Relaxed structures: MgCu2O3

In MgCu2O3, one Mg atom in 8 was replaced by Na or Fe. All runs used one cell of 48 atoms, in which the atoms and the lattice relaxed.

Na substituting for Mg in MgCu2O3 (Pmmn), 1 in 8, relaxed in r2SCAN:
{"group": "Amm2", "cell": {"a": 9.364, "b": 8.009, "c": 12.877}, "sites": [["Cu", "4c", 0.335, 0, 0.2074], ["Cu", "4c", 0.3358, 0, 0.459], ["Cu", "4c", 0.3378, 0, 0.7065], ["Cu", "4c", 0.3396, 0, 0.9621], ["Cu", "8f", 0.1632, 0.2488, 0.7892], ["Cu", "8f", 0.1646, 0.2488, 0.0406], ["Mg", "2a", 0, 0, 0.1572], ["Mg", "2a", 0, 0, 0.4049], ["Mg", "2a", 0, 0, 0.6539], ["Mg", "4e", 0.5, 0.2497, 0.3451], ["Mg", "4e", 0.5, 0.2497, 0.0954], ["Na", "2a", 0, 0, 0.9126], ["O", "2b", 0.5, 0, 0.1232], ["O", "2b", 0.5, 0, 0.373], ["O", "2b", 0.5, 0, 0.6204], ["O", "2b", 0.5, 0, 0.8723], ["O", "4c", 0.1529, 0, 0.5257], ["O", "4c", 0.157, 0, 0.2792], ["O", "4c", 0.1586, 0, 0.7708], ["O", "4c", 0.1716, 0, 0.0454], ["O", "4d", 0, 0.2395, 0.3714], ["O", "4d", 0, 0.2485, 0.1254], ["O", "8f", 0.3468, 0.2486, 0.7218], ["O", "8f", 0.3471, 0.2492, 0.9723]]}

Na substituting for Mg in MgCu2O3 (Pmmn), 1 in 8, relaxed in PBEsol:
{"group": "Amm2", "cell": {"a": 9.353, "b": 7.998, "c": 12.94}, "sites": [["Cu", "4c", 0.3344, 0, 0.207], ["Cu", "4c", 0.3355, 0, 0.459], ["Cu", "4c", 0.3376, 0, 0.706], ["Cu", "4c", 0.3399, 0, 0.9625], ["Cu", "8f", 0.1637, 0.2486, 0.789], ["Cu", "8f", 0.1653, 0.2491, 0.0408], ["Mg", "2a", 0, 0, 0.158], ["Mg", "2a", 0, 0, 0.4053], ["Mg", "2a", 0, 0, 0.6541], ["Mg", "4e", 0.5, 0.2496, 0.3446], ["Mg", "4e", 0.5, 0.2497, 0.0951], ["Na", "2a", 0, 0, 0.9136], ["O", "2b", 0.5, 0, 0.1252], ["O", "2b", 0.5, 0, 0.3751], ["O", "2b", 0.5, 0, 0.6217], ["O", "2b", 0.5, 0, 0.874], ["O", "4c", 0.1531, 0, 0.5251], ["O", "4c", 0.1575, 0, 0.2788], ["O", "4c", 0.1589, 0, 0.7702], ["O", "4c", 0.1731, 0, 0.0458], ["O", "4d", 0, 0.2397, 0.3691], ["O", "4d", 0, 0.2483, 0.1233], ["O", "8f", 0.3466, 0.2487, 0.7223], ["O", "8f", 0.3469, 0.2491, 0.9729]]}

Fe substituting for Mg in MgCu2O3 (Pmmn), 1 in 8, spin-polarized, relaxed in PBEsol (doubtful):
{"group": "Amm2", "cell": {"a": 9.372, "b": 8.032, "c": 12.722}, "sites": [["Cu", "4c", 0.3366, 0, 0.4606], ["Cu", "4c", 0.3369, 0, 0.9603], ["Cu", "4c", 0.3374, 0, 0.2111], ["Cu", "4c", 0.3377, 0, 0.7105], ["Cu", "8f", 0.164, 0.2487, 0.5407], ["Cu", "8f", 0.1644, 0.2496, 0.2888], ["Fe", "2a", 0, 0, 0.9082], ["Mg", "2a", 0, 0, 0.1552], ["Mg", "2a", 0, 0, 0.4042], ["Mg", "2a", 0, 0, 0.6551], ["Mg", "4e", 0.5, 0.2499, 0.8464], ["Mg", "4e", 0.5, 0.25, 0.096], ["O", "2b", 0.5, 0, 0.1227], ["O", "2b", 0.5, 0, 0.3732], ["O", "2b", 0.5, 0, 0.6214], ["O", "2b", 0.5, 0, 0.8726], ["O", "4c", 0.148, 0, 0.0214], ["O", "4c", 0.1522, 0, 0.2776], ["O", "4c", 0.1527, 0, 0.5275], ["O", "4c", 0.1537, 0, 0.7791], ["O", "4d", 0, 0.2426, 0.8749], ["O", "4d", 0, 0.2499, 0.1277], ["O", "8f", 0.3467, 0.2488, 0.973], ["O", "8f", 0.3476, 0.2488, 0.7229]]}
